Relaxed structures: InAlZnO4

In InAlZnO4, every Zn atom was replaced by Mg or Cd. Each began in the structure of InAlZnO4, and the atoms and the lattice relaxed within its symmetry.

InAlCdO4 (R3m), relaxed in PBEsol (VASP):
{"group": "R3m", "cell": {"a": 3.321, "c": 26.999}, "sites": [["Al", "3a", 0, 0, 0.2159], ["Cd", "3a", 0, 0, 0.7778], ["In", "3a", 0, 0, 0.9905], ["O", "3a", 0, 0, 0.1476], ["O", "3a", 0, 0, 0.2859], ["O", "3a", 0, 0, 0.6979], ["O", "3a", 0, 0, 0.8844]]}

InAlCdO4 (R3m), held on the lattice of InAlZnO4, relaxed in PBEsol (VASP):
{"group": "R3m", "cell": {"a": 3.259, "c": 25.66}, "sites": [["Al", "3a", 0, 0, 0.7839], ["Cd", "3a", 0, 0, 0.2222], ["In", "3a", 0, 0, 0.0094], ["O", "3a", 0, 0, 0.1153], ["O", "3a", 0, 0, 0.3025], ["O", "3a", 0, 0, 0.7135], ["O", "3a", 0, 0, 0.8531]]}
